Relaxed structures from a DFT study of interstitial Au in Si (Fd-3m)

They can include metastable forms and reference structures, such as a clean host or a free molecule. Learned potentials proposed many of the starting structures, and made any amorphous part.

A periodic cell (AuSi54, charge +3), relaxed in r2SCAN:
55
Lattice="8.1665 -8.1665 0 8.1665 0 8.1665 0 -8.1665 8.1665" pbc="T T T"
Si 7.462 -6.121 2.041
Si 4.758 -3.411 2.043
Si 2.046 -0.705 2.042
Si 8.87 -10.214 3.41
Si 6.119 -7.465 3.407
Si 3.408 -4.76 3.408
Si 7.537 -8.796 4.73
Si 10.253 -6.081 4.715
Si 4.752 -6.121 4.772
Si 2.047 -3.417 4.773
Si 7.458 -3.4 4.752
Si 4.767 -0.709 4.754
Si 8.861 -12.926 6.139
Si 11.566 -10.208 6.103
Si 6.202 -10.13 6.101
Si 3.41 -7.473 6.139
Si 8.895 -7.436 6.076
Si 6.125 -4.767 6.101
Si 10.256 -8.788 7.444
Si 7.543 -6.076 7.447
Si 7.468 -11.579 7.475
Si 4.754 -8.864 7.477
Si 1.959 -6.207 7.514
Si 12.932 -6.127 7.51
Si 4.772 -3.396 7.453
Si 10.209 -3.402 7.513
Si 7.438 -0.733 7.536
Si 11.537 -12.964 8.678
Si 8.818 -10.123 8.708
Si 6.21 -7.514 8.71
Si 6.117 -12.92 8.843
Si 3.414 -10.216 8.846
Si 8.792 -15.708 8.887
Si 14.247 -10.254 8.897
Si 11.565 -7.459 8.86
Si 8.875 -4.768 8.863
Si 10.021 -11.457 10.204
Si 7.491 -8.843 10.212
Si 12.928 -8.808 10.218
Si 4.875 -6.31 10.206
Si 10.213 -6.123 10.243
Si 7.527 -3.405 10.221
Au 12.246 -12.254 10.884
Si 6.12 -10.211 11.539
Si 11.572 -15.694 11.561
Si 14.476 -13.04 11.577
Si 8.806 -12.927 11.559
Si 11.457 -10.026 11.57
Si 8.843 -7.493 11.568
Si 12.963 -11.541 13.099
Si 10.124 -8.823 13.069
Si 7.513 -6.213 13.069
Si 14.243 -15.712 14.335
Si 11.56 -12.939 14.325
Si 8.791 -10.26 14.334

A periodic cell (AuSi54, charge +1), relaxed in r2SCAN with forces of up to 0.13 eV/Å left:
55
Lattice="8.1665 -8.1665 0 8.1665 0 8.1665 0 -8.1665 8.1665" pbc="T T T"
Si 1.954 -0.765 1.925
Si 7.487 -6.13 2.057
Si 4.761 -3.4 2.058
Si 8.851 -10.206 3.428
Si 6.123 -7.489 3.416
Si 3.403 -4.765 3.416
Si 7.479 -8.847 4.768
Si 10.152 -6.18 4.766
Si 4.764 -6.126 4.764
Si 2.045 -3.408 4.768
Si 7.477 -3.412 4.76
Si 4.712 -0.726 4.762
Si 3.408 -7.483 6.13
Si 6.122 -4.769 6.129
Si 8.861 -12.906 6.165
Si 6.152 -10.2 6.165
Si 11.543 -10.224 6.162
Si 8.83 -7.52 6.167
Si 7.492 -11.567 7.519
Si 10.199 -8.861 7.518
Si 4.771 -8.836 7.483
Si 2.056 -6.12 7.485
Si 7.474 -6.132 7.484
Si 4.76 -3.416 7.482
Si 10.18 -3.375 7.479
Si 7.498 -0.689 7.469
Si 12.922 -6.126 7.573
Si 8.819 -15.63 8.819
Si 3.426 -10.233 8.822
Si 14.268 -10.178 8.815
Si 8.873 -4.788 8.821
Si 6.136 -12.919 8.889
Si 11.559 -12.919 8.858
Si 8.846 -10.215 8.892
Si 6.141 -7.504 8.858
Si 11.551 -7.507 8.89
Si 7.582 -3.303 10.082
Si 10.212 -11.578 10.232
Si 12.931 -8.854 10.225
Si 7.486 -8.847 10.232
Si 4.773 -6.123 10.151
Si 10.208 -6.123 10.223
Si 11.433 -15.789 11.483
Si 14.449 -12.79 11.473
Si 8.848 -12.938 11.584
Si 6.119 -10.205 11.584
Si 11.576 -10.22 11.584
Si 8.851 -7.487 11.582
Au 12.915 -14.252 12.714
Si 12.984 -11.528 12.931
Si 10.222 -8.844 12.928
Si 7.542 -6.077 12.924
Si 14.295 -15.656 14.347
Si 8.84 -10.203 14.263
Si 11.539 -12.922 14.369

A periodic cell (AuSi54, charge -1), relaxed in r2SCAN with forces of up to 0.10 eV/Å left:
55
Lattice="8.1665 -8.1665 0 8.1665 0 8.1665 0 -8.1665 8.1665" pbc="T T T"
Si 7.488 -6.126 2.024
Si 4.765 -3.402 2.025
Si 1.995 -0.727 1.982
Si 8.846 -10.21 3.425
Si 6.126 -7.487 3.392
Si 3.403 -4.763 3.393
Si 4.765 -6.125 4.748
Si 7.487 -8.845 4.762
Si 10.177 -6.11 4.766
Si 2.043 -3.404 4.763
Si 7.488 -3.405 4.753
Si 4.781 -0.719 4.761
Si 8.852 -12.937 6.127
Si 6.122 -10.201 6.129
Si 11.575 -10.216 6.128
Si 3.403 -7.484 6.124
Si 8.845 -7.484 6.129
Si 6.126 -4.765 6.123
Si 7.483 -11.573 7.478
Si 4.77 -8.841 7.477
Si 10.217 -8.844 7.478
Si 2.047 -6.119 7.479
Si 7.484 -6.131 7.479
Si 12.928 -6.123 7.482
Si 4.758 -3.41 7.48
Si 10.121 -3.31 7.547
Si 7.563 -0.757 7.535
Si 8.852 -15.643 8.844
Si 6.118 -12.94 8.845
Si 11.573 -12.937 8.849
Si 3.414 -10.199 8.847
Si 8.85 -10.209 8.847
Si 14.278 -10.213 8.846
Si 6.125 -7.487 8.847
Si 11.577 -7.477 8.845
Si 8.84 -4.778 8.849
Si 10.21 -11.569 10.207
Si 7.49 -8.85 10.207
Si 12.93 -8.847 10.19
Si 4.763 -6.133 10.176
Si 10.21 -6.124 10.19
Si 7.521 -3.363 10.158
Si 11.486 -15.74 11.521
Si 14.367 -12.86 11.524
Si 8.84 -12.933 11.567
Si 6.128 -10.223 11.567
Si 11.57 -10.197 11.569
Si 8.862 -7.488 11.568
Si 12.91 -11.532 12.938
Si 10.214 -8.846 12.918
Si 7.523 -6.147 12.93
Au 12.905 -14.284 12.96
Si 8.847 -10.202 14.284
Si 14.369 -15.736 14.385
Si 11.471 -12.841 14.402

A periodic cell (AuSi54, net moment 1 μB), relaxed in r2SCAN:
55
Lattice="8.1665 -8.1665 0 8.1665 0 8.1665 0 -8.1665 8.1665" pbc="T T T"
Si 7.489 -6.132 2.041
Si 4.759 -3.402 2.041
Si 1.978 -0.74 1.952
Si 8.848 -10.207 3.415
Si 6.128 -7.491 3.408
Si 3.401 -4.764 3.408
Si 7.488 -8.851 4.767
Si 10.157 -6.153 4.773
Si 4.766 -6.126 4.76
Si 2.041 -3.402 4.764
Si 7.486 -3.408 4.766
Si 4.74 -0.733 4.764
Si 8.863 -12.92 6.149
Si 3.407 -7.485 6.132
Si 6.125 -4.769 6.133
Si 6.141 -10.196 6.155
Si 11.557 -10.227 6.15
Si 8.833 -7.506 6.154
Si 7.491 -11.572 7.505
Si 10.208 -8.854 7.503
Si 4.77 -8.84 7.49
Si 2.051 -6.123 7.489
Si 7.481 -6.131 7.49
Si 12.924 -6.122 7.524
Si 4.762 -3.412 7.49
Si 10.165 -3.355 7.497
Si 7.508 -0.701 7.479
Si 8.83 -15.647 8.825
Si 3.41 -10.219 8.832
Si 14.284 -10.19 8.826
Si 8.86 -4.772 8.832
Si 6.126 -12.932 8.87
Si 11.567 -12.93 8.856
Si 8.851 -10.215 8.875
Si 6.137 -7.499 8.857
Si 11.567 -7.491 8.87
Si 7.547 -3.336 10.12
Si 10.214 -11.577 10.227
Si 7.489 -8.852 10.227
Si 12.935 -8.852 10.208
Si 4.77 -6.131 10.16
Si 10.208 -6.121 10.205
Si 11.451 -15.781 11.514
Si 14.422 -12.814 11.507
Si 8.841 -12.939 11.58
Si 6.123 -10.222 11.579
Si 11.575 -10.204 11.581
Si 8.861 -7.486 11.577
Au 12.89 -14.246 12.756
Si 12.956 -11.519 12.94
Si 10.215 -8.846 12.931
Si 7.54 -6.103 12.928
Si 14.307 -15.672 14.333
Si 8.841 -10.2 14.288
Si 11.522 -12.894 14.368

A periodic cell (AuSi54, charge +2, net moment 1 μB), relaxed in r2SCAN:
55
Lattice="8.1665 -8.1665 0 8.1665 0 8.1665 0 -8.1665 8.1665" pbc="T T T"
Si 7.465 -6.121 2.04
Si 4.761 -3.408 2.043
Si 2.044 -0.702 2.04
Si 8.867 -10.214 3.41
Si 6.122 -7.467 3.409
Si 3.405 -4.762 3.407
Si 7.54 -8.794 4.734
Si 10.263 -6.068 4.712
Si 7.46 -3.404 4.748
Si 4.747 -6.127 4.768
Si 2.04 -3.421 4.77
Si 4.762 -0.705 4.752
Si 8.841 -12.936 6.13
Si 11.567 -10.215 6.106
Si 6.219 -10.11 6.143
Si 3.399 -7.496 6.126
Si 8.903 -7.427 6.077
Si 6.118 -4.766 6.104
Si 10.256 -8.79 7.438
Si 7.543 -6.075 7.44
Si 7.49 -11.568 7.484
Si 4.764 -8.841 7.487
Si 1.944 -6.228 7.472
Si 12.931 -6.121 7.507
Si 4.753 -3.415 7.458
Si 10.214 -3.403 7.51
Si 7.429 -0.742 7.536
Si 11.496 -12.99 8.678
Si 8.832 -10.112 8.739
Si 6.213 -7.491 8.742
Si 6.125 -12.916 8.845
Si 3.418 -10.209 8.848
Si 8.789 -15.71 8.883
Si 14.236 -10.267 8.902
Si 11.569 -7.463 8.862
Si 8.872 -4.766 8.866
Si 10.043 -11.504 10.148
Si 7.489 -8.836 10.201
Si 12.925 -8.815 10.222
Si 4.83 -6.286 10.164
Si 10.208 -6.129 10.238
Si 7.519 -3.413 10.226
Au 12.251 -12.25 10.885
Si 6.124 -10.206 11.544
Si 11.574 -15.687 11.558
Si 14.456 -12.996 11.633
Si 8.815 -12.922 11.554
Si 11.504 -10.05 11.617
Si 8.841 -7.5 11.577
Si 10.118 -8.846 13.036
Si 7.501 -6.224 13.04
Si 13.004 -11.514 13.099
Si 14.243 -15.712 14.341
Si 11.579 -12.92 14.322
Si 8.79 -10.261 14.34

A periodic cell (AuSi54, charge +2, net moment 1 μB), relaxed in r2SCAN with forces of up to 0.12 eV/Å left:
55
Lattice="8.1665 -8.1665 0 8.1665 0 8.1665 0 -8.1665 8.1665" pbc="T T T"
Si 7.477 -6.153 2.051
Si 4.78 -3.446 2.113
Si 2.022 -0.706 2.072
Si 8.826 -10.208 3.448
Si 6.064 -7.47 3.388
Si 3.383 -4.777 3.457
Si 10.298 -6.174 4.608
Si 7.348 -8.887 4.736
Si 4.727 -6.149 4.804
Si 7.515 -3.466 4.825
Si 2.006 -3.42 4.804
Si 4.799 -0.737 4.816
Si 8.946 -7.751 5.919
Si 11.567 -10.252 6.139
Si 8.825 -12.956 6.155
Si 6.087 -10.25 6.16
Si 3.375 -7.514 6.155
Si 6.063 -4.774 6.154
Au 9.414 -5.628 6.853
Si 7.461 -11.602 7.505
Si 4.728 -8.883 7.504
Si 10.2 -8.923 7.506
Si 2.022 -6.151 7.506
Si 12.946 -6.133 7.509
Si 4.73 -3.414 7.525
Si 10.23 -3.313 7.543
Si 7.481 -0.687 7.51
Si 7.235 -6.027 7.741
Si 14.236 -10.173 8.846
Si 11.504 -7.456 8.829
Si 8.843 -15.676 8.871
Si 6.118 -12.95 8.883
Si 11.556 -12.972 8.859
Si 8.823 -10.253 8.861
Si 3.445 -10.226 8.939
Si 6.086 -7.617 8.927
Si 8.794 -4.67 9.052
Si 10.198 -11.598 10.206
Si 12.863 -8.812 10.192
Si 4.764 -6.151 10.217
Si 7.503 -8.908 10.27
Si 10.178 -6.121 10.277
Si 7.378 -3.307 10.289
Si 11.662 -15.759 11.545
Si 11.529 -10.196 11.544
Si 8.847 -12.962 11.552
Si 14.271 -12.957 11.588
Si 6.158 -10.273 11.634
Si 8.824 -7.499 11.608
Si 12.92 -11.528 12.882
Si 10.194 -8.858 12.944
Si 7.468 -6.135 12.957
Si 14.294 -15.667 14.319
Si 11.67 -12.91 14.278
Si 8.842 -10.202 14.313

A periodic cell (AuSi54, charge +1), relaxed in r2SCAN:
55
Lattice="8.1665 -8.1665 0 8.1665 0 8.1665 0 -8.1665 8.1665" pbc="T T T"
Si 7.441 -6.063 1.994
Si 4.744 -3.381 2.089
Si 1.968 -0.603 2.059
Si 8.846 -10.19 3.417
Si 6.107 -7.426 3.378
Si 3.394 -4.747 3.444
Si 7.523 -8.744 4.696
Si 10.134 -6.135 4.689
Si 4.767 -6.096 4.778
Si 2.038 -3.375 4.782
Si 7.463 -3.4 4.776
Si 4.744 -0.672 4.781
Si 6.288 -10.096 6.104
Si 8.849 -7.459 6.143
Si 8.858 -12.907 6.15
Si 11.563 -10.195 6.154
Si 3.421 -7.433 6.162
Si 6.12 -4.754 6.16
Si 7.515 -11.531 7.495
Si 10.203 -8.827 7.493
Si 2.046 -6.092 7.505
Si 7.482 -6.119 7.506
Si 12.909 -6.144 7.498
Si 4.76 -3.39 7.504
Si 7.463 -0.683 7.508
Si 4.856 -8.669 7.551
Si 10.022 -3.504 7.562
Si 8.806 -15.605 8.831
Si 6.075 -12.866 8.818
Si 11.582 -12.919 8.873
Si 8.861 -10.186 8.873
Si 14.283 -10.211 8.879
Si 11.558 -7.482 8.872
Si 3.339 -10.163 9.005
Si 6.205 -7.442 8.966
Si 8.793 -4.845 8.978
Si 10.214 -11.557 10.207
Si 12.931 -8.826 10.206
Si 4.762 -6.113 10.242
Si 7.475 -3.393 10.248
Si 7.525 -8.858 10.279
Si 10.221 -6.16 10.283
Si 8.805 -12.894 11.542
Si 11.588 -10.203 11.55
Si 11.559 -15.649 11.579
Si 14.359 -13 11.593
Si 6.112 -10.197 11.607
Si 8.89 -7.529 11.662
Si 13.016 -11.573 12.793
Si 10.258 -8.892 13.008
Si 7.522 -6.158 12.994
Si 14.275 -15.663 14.32
Si 11.461 -13.083 14.295
Si 8.802 -10.227 14.33
Au 12.182 -10.827 14.926

A periodic cell (AuSi54, charge +1), relaxed in r2SCAN with forces of up to 0.25 eV/Å left:
55
Lattice="8.1665 -8.1665 0 8.1665 0 8.1665 0 -8.1665 8.1665" pbc="T T T"
Si 4.718 -3.388 1.84
Si 2.019 -0.665 2.024
Si 7.456 -6.101 2.05
Si 3.291 -4.873 3.316
Si 8.86 -10.254 3.353
Si 6.12 -7.568 3.368
Au 5.649 -4.271 3.907
Si 7.507 -8.9 4.709
Si 10.253 -6.15 4.704
Si 2.047 -3.453 4.7
Si 4.807 -0.693 4.697
Si 4.68 -6.333 4.764
Si 7.701 -3.314 4.76
Si 11.644 -10.288 6.027
Si 8.911 -7.554 6.037
Si 8.859 -12.97 6.07
Si 6.133 -10.241 6.073
Si 3.336 -7.561 6.179
Si 6.196 -4.843 6.207
Si 7.511 -11.597 7.406
Si 4.791 -8.882 7.449
Si 10.277 -8.924 7.37
Si 7.581 -6.221 7.43
Si 12.953 -6.154 7.411
Si 10.241 -3.433 7.449
Si 2.02 -6.133 7.482
Si 4.806 -3.447 7.452
Si 7.486 -0.664 7.482
Si 8.909 -10.258 8.75
Si 11.612 -7.557 8.749
Si 11.609 -12.965 8.807
Si 6.134 -12.944 8.754
Si 14.321 -10.251 8.81
Si 3.349 -10.159 8.792
Si 6.162 -7.514 8.786
Si 8.874 -4.804 8.788
Si 8.816 -15.629 8.86
Si 10.258 -11.592 10.137
Si 7.584 -8.854 10.073
Si 12.948 -8.899 10.14
Si 4.807 -6.159 10.15
Si 10.211 -6.23 10.076
Si 7.514 -3.451 10.151
Si 11.608 -15.671 11.519
Si 14.318 -12.964 11.521
Si 8.923 -12.926 11.532
Si 11.594 -10.239 11.525
Si 6.226 -10.098 11.473
Si 8.876 -7.522 11.514
Si 12.954 -11.602 12.87
Si 10.233 -8.875 12.875
Si 7.512 -6.162 12.863
Si 14.317 -15.673 14.238
Si 11.595 -12.95 14.241
Si 8.92 -10.144 14.349

A periodic cell (AuSi54, net moment 1 μB), relaxed in r2SCAN:
55
Lattice="8.1665 -8.1665 0 8.1665 0 8.1665 0 -8.1665 8.1665" pbc="T T T"
Si 1.992 -0.639 1.973
Si 7.452 -6.106 2.064
Si 4.66 -3.306 2.061
Si 8.826 -10.169 3.352
Si 6.117 -7.491 3.413
Si 3.393 -4.769 3.387
Si 4.758 -6.118 4.746
Si 7.468 -3.405 4.746
Si 2.074 -3.322 4.663
Si 4.675 -0.722 4.663
Si 7.48 -8.849 4.753
Si 10.198 -6.133 4.753
Si 8.997 -12.845 6.055
Si 6.13 -10.203 6.131
Si 11.558 -10.207 6.125
Si 3.421 -7.493 6.117
Si 8.844 -7.497 6.123
Si 6.119 -4.768 6.118
Au 7.158 -13.973 7.165
Si 7.515 -11.483 7.506
Si 10.204 -8.855 7.485
Si 4.769 -8.848 7.473
Si 12.83 -6.169 7.509
Si 2.094 -6.109 7.453
Si 7.482 -6.132 7.471
Si 4.756 -3.405 7.468
Si 10.2 -3.416 7.476
Si 7.458 -0.743 7.456
Si 8.784 -15.601 8.786
Si 3.352 -10.164 8.825
Si 6.128 -7.492 8.845
Si 8.842 -4.777 8.844
Si 11.583 -12.931 8.852
Si 8.878 -10.201 8.887
Si 14.282 -10.236 8.853
Si 11.547 -7.533 8.891
Si 6.029 -12.862 8.994
Si 10.221 -11.588 10.224
Si 12.937 -8.876 10.224
Si 7.49 -8.848 10.204
Si 4.769 -6.128 10.195
Si 10.197 -6.138 10.205
Si 7.481 -3.417 10.197
Si 11.522 -15.643 11.517
Si 8.837 -12.937 11.581
Si 14.298 -12.948 11.56
Si 6.116 -10.206 11.553
Si 11.59 -10.243 11.599
Si 8.876 -7.526 11.568
Si 7.509 -6.154 12.844
Si 10.225 -8.877 12.942
Si 12.952 -11.604 12.953
Si 14.193 -15.811 14.229
Si 11.552 -12.949 14.298
Si 8.841 -10.24 14.286

A periodic cell (AuSi54, net moment 1 μB), relaxed in r2SCAN with forces of up to 0.16 eV/Å left:
55
Lattice="8.1665 -8.1665 0 8.1665 0 8.1665 0 -8.1665 8.1665" pbc="T T T"
Si 4.794 -3.389 2.031
Si 2.087 -0.675 2.042
Si 7.656 -6.019 2.109
Si 8.884 -10.218 3.386
Si 3.443 -4.776 3.38
Si 6.172 -7.495 3.458
Si 2.081 -3.415 4.734
Si 4.784 -0.671 4.745
Si 7.535 -8.863 4.757
Si 4.796 -6.127 4.757
Si 10.228 -6.115 4.77
Si 7.497 -3.359 4.799
Si 8.882 -12.931 6.109
Si 6.154 -10.193 6.122
Si 11.6 -10.216 6.105
Si 3.433 -7.476 6.126
Si 8.865 -7.483 6.12
Si 6.146 -4.768 6.123
Si 12.868 -6.029 7.34
Si 7.538 -11.545 7.447
Si 10.22 -8.866 7.445
Si 4.791 -8.839 7.481
Si 2.082 -6.111 7.472
Si 7.508 -6.124 7.479
Si 4.782 -3.416 7.468
Si 10.192 -3.356 7.492
Si 7.478 -0.637 7.51
Si 6.175 -12.847 8.824
Si 3.432 -10.201 8.848
Si 8.872 -10.198 8.841
Si 11.524 -7.5 8.817
Si 8.869 -4.766 8.845
Si 8.924 -15.623 8.871
Si 11.589 -12.919 8.854
Si 14.297 -10.259 8.862
Si 6.147 -7.479 8.853
Au 14.106 -7.235 9.051
Si 10.229 -11.551 10.196
Si 7.511 -8.841 10.203
Si 4.785 -6.115 10.206
Si 10.227 -6.126 10.192
Si 7.513 -3.42 10.203
Si 12.869 -8.966 10.258
Si 11.59 -15.634 11.577
Si 14.305 -12.921 11.575
Si 6.148 -10.199 11.571
Si 11.523 -10.232 11.647
Si 8.87 -7.478 11.569
Si 8.917 -12.836 11.659
Si 12.958 -11.552 12.931
Si 7.509 -6.115 12.911
Si 10.199 -8.825 12.961
Si 14.289 -15.619 14.258
Si 11.5 -12.824 14.251
Si 8.842 -10.172 14.329

A periodic cell (AuSi54, charge -1), relaxed in r2SCAN:
55
Lattice="8.1665 -8.1665 0 8.1665 0 8.1665 0 -8.1665 8.1665" pbc="T T T"
Au 4.545 -5.907 1.858
Si 7.548 -6.122 2.025
Si 2.055 -0.682 2.035
Si 4.778 -3.333 2.071
Si 8.824 -10.174 3.405
Si 6.107 -7.466 3.381
Si 3.303 -4.673 3.547
Si 7.484 -8.839 4.729
Si 4.747 -6.104 4.757
Si 10.224 -6.125 4.763
Si 7.5 -3.414 4.775
Si 1.942 -3.29 4.818
Si 4.78 -0.676 4.771
Si 8.843 -12.93 6.125
Si 6.126 -10.183 6.093
Si 11.573 -10.197 6.126
Si 3.421 -7.478 6.132
Si 8.826 -7.484 6.091
Si 6.12 -4.777 6.133
Si 7.519 -11.506 7.416
Si 10.147 -8.882 7.408
Si 12.95 -6.148 7.437
Si 4.775 -8.849 7.473
Si 2.048 -6.118 7.464
Si 7.493 -6.131 7.472
Si 4.763 -3.401 7.468
Si 10.235 -3.423 7.508
Si 7.509 -0.7 7.5
Si 8.88 -15.653 8.847
Si 6.26 -12.85 8.805
Si 11.574 -12.931 8.839
Si 11.487 -7.618 8.803
Si 6.136 -7.492 8.847
Si 3.421 -10.197 8.861
Si 8.851 -10.207 8.859
Si 14.299 -10.238 8.851
Si 8.843 -4.779 8.859
Si 10.213 -11.568 10.203
Si 7.497 -8.855 10.213
Si 12.929 -8.902 10.19
Si 4.771 -6.127 10.198
Si 10.147 -6.138 10.236
Si 7.497 -3.409 10.205
Si 11.582 -15.657 11.575
Si 8.872 -12.935 11.581
Si 14.303 -12.939 11.576
Si 6.147 -10.195 11.601
Si 11.578 -10.228 11.581
Si 8.84 -7.507 11.599
Si 12.935 -11.581 12.931
Si 10.226 -8.856 12.94
Si 7.491 -6.137 12.939
Si 14.315 -15.671 14.303
Si 11.59 -12.949 14.295
Si 8.874 -10.23 14.315

A periodic cell (AuSi54, charge -1), relaxed in r2SCAN with forces of up to 0.17 eV/Å left:
55
Lattice="8.1665 -8.1665 0 8.1665 0 8.1665 0 -8.1665 8.1665" pbc="T T T"
Si 7.455 -6.109 2.033
Si 2.01 -0.658 1.978
Si 4.649 -3.292 2.076
Si 8.834 -10.175 3.356
Si 6.127 -7.482 3.405
Si 3.388 -4.766 3.392
Si 7.482 -8.851 4.743
Si 4.756 -6.119 4.735
Si 10.201 -6.136 4.742
Si 7.469 -3.404 4.737
Si 2.063 -3.333 4.676
Si 4.685 -0.716 4.67
Si 8.982 -12.852 6.069
Si 6.13 -10.197 6.131
Si 11.559 -10.207 6.126
Si 3.424 -7.491 6.117
Si 8.846 -7.497 6.118
Si 6.118 -4.768 6.112
Au 7.185 -14.003 7.217
Si 7.494 -11.488 7.508
Si 4.766 -8.85 7.472
Si 10.207 -8.859 7.486
Si 12.838 -6.152 7.506
Si 2.092 -6.12 7.453
Si 7.483 -6.132 7.468
Si 4.755 -3.402 7.469
Si 10.203 -3.414 7.474
Si 7.468 -0.738 7.453
Si 8.794 -15.612 8.791
Si 11.58 -12.938 8.847
Si 3.359 -10.171 8.836
Si 14.288 -10.231 8.849
Si 6.125 -7.493 8.846
Si 8.844 -4.776 8.846
Si 8.865 -10.201 8.879
Si 11.549 -7.52 8.88
Si 6.018 -12.853 8.994
Si 10.215 -11.588 10.217
Si 12.938 -8.867 10.217
Si 7.49 -8.848 10.205
Si 4.765 -6.126 10.196
Si 10.201 -6.14 10.207
Si 7.478 -3.413 10.198
Si 11.529 -15.652 11.52
Si 14.304 -12.955 11.556
Si 8.829 -12.947 11.572
Si 6.114 -10.201 11.558
Si 11.588 -10.239 11.595
Si 8.862 -7.512 11.568
Si 12.951 -11.602 12.949
Si 10.22 -8.872 12.938
Si 7.5 -6.15 12.854
Si 14.196 -15.797 14.24
Si 11.548 -12.951 14.297
Si 8.84 -10.243 14.287

A periodic cell (AuSi54, charge -1), relaxed in r2SCAN with forces of up to 0.16 eV/Å left:
55
Lattice="8.1665 -8.1665 0 8.1665 0 8.1665 0 -8.1665 8.1665" pbc="T T T"
Si 7.449 -6.073 1.992
Si 1.99 -0.623 2.046
Si 4.746 -3.383 2.081
Si 8.847 -10.189 3.416
Si 6.103 -7.431 3.386
Si 3.401 -4.751 3.443
Si 7.512 -8.763 4.701
Si 10.151 -6.127 4.699
Si 4.759 -6.103 4.775
Si 2.037 -3.377 4.774
Si 7.469 -3.392 4.775
Si 4.747 -0.671 4.774
Si 6.283 -10.122 6.117
Si 8.841 -7.457 6.138
Si 8.859 -12.914 6.154
Si 11.563 -10.195 6.157
Si 3.409 -7.429 6.173
Si 6.122 -4.757 6.16
Si 7.524 -11.54 7.485
Si 10.2 -8.825 7.494
Si 4.842 -8.676 7.529
Si 12.915 -6.155 7.491
Si 2.045 -6.089 7.503
Si 7.484 -6.121 7.507
Si 10.029 -3.481 7.545
Si 4.76 -3.388 7.505
Si 7.458 -0.675 7.506
Si 8.813 -15.609 8.844
Si 6.08 -12.873 8.818
Si 11.58 -12.917 8.886
Si 8.855 -10.188 8.881
Si 14.285 -10.209 8.89
Si 11.561 -7.482 8.884
Si 3.362 -10.183 9.008
Si 6.194 -7.453 8.959
Si 8.807 -4.835 8.97
Si 10.216 -11.542 10.214
Si 12.919 -8.833 10.212
Si 4.766 -6.112 10.236
Si 7.474 -3.397 10.241
Si 7.524 -8.855 10.275
Si 10.221 -6.162 10.278
Si 11.559 -15.648 11.581
Si 14.361 -13 11.601
Si 8.81 -12.894 11.551
Si 6.115 -10.204 11.607
Si 11.576 -10.191 11.58
Si 8.874 -7.512 11.67
Si 12.999 -11.567 12.778
Si 10.249 -8.883 13.012
Si 7.517 -6.153 12.979
Si 14.279 -15.659 14.324
Si 11.49 -13.079 14.307
Si 8.796 -10.211 14.343
Au 12.154 -10.798 14.887

A periodic cell (AuSi54, net moment 1 μB), relaxed in r2SCAN:
55
Lattice="8.1665 -8.1665 0 8.1665 0 8.1665 0 -8.1665 8.1665" pbc="T T T"
Si 7.445 -6.067 1.993
Si 4.746 -3.381 2.085
Si 1.98 -0.613 2.05
Si 8.846 -10.189 3.415
Si 6.105 -7.429 3.381
Si 3.398 -4.749 3.442
Si 7.516 -8.756 4.699
Si 10.142 -6.13 4.697
Si 4.763 -6.099 4.776
Si 2.037 -3.377 4.777
Si 7.467 -3.395 4.777
Si 4.746 -0.669 4.778
Si 6.284 -10.113 6.11
Si 8.844 -7.46 6.141
Si 8.859 -12.911 6.151
Si 11.563 -10.195 6.154
Si 3.414 -7.431 6.166
Si 6.121 -4.755 6.159
Si 7.52 -11.538 7.488
Si 10.202 -8.826 7.496
Si 4.849 -8.673 7.536
Si 12.912 -6.151 7.494
Si 2.045 -6.091 7.503
Si 7.483 -6.12 7.508
Si 4.76 -3.389 7.505
Si 7.461 -0.677 7.506
Si 10.026 -3.489 7.554
Si 8.809 -15.605 8.837
Si 6.077 -12.87 8.817
Si 11.58 -12.918 8.879
Si 8.857 -10.188 8.877
Si 14.285 -10.21 8.883
Si 11.561 -7.483 8.88
Si 3.352 -10.173 9.007
Si 6.197 -7.449 8.961
Si 8.802 -4.838 8.972
Si 10.215 -11.549 10.211
Si 12.925 -8.833 10.211
Si 4.766 -6.111 10.24
Si 7.473 -3.396 10.245
Si 7.524 -8.856 10.277
Si 10.221 -6.161 10.28
Si 8.807 -12.894 11.547
Si 11.558 -15.646 11.579
Si 14.361 -12.999 11.601
Si 6.113 -10.2 11.608
Si 11.581 -10.198 11.568
Si 8.883 -7.521 11.667
Si 13.003 -11.573 12.787
Si 10.253 -8.887 13.01
Si 7.521 -6.157 12.985
Si 14.278 -15.66 14.322
Si 11.479 -13.079 14.302
Si 8.799 -10.217 14.337
Au 12.167 -10.812 14.909
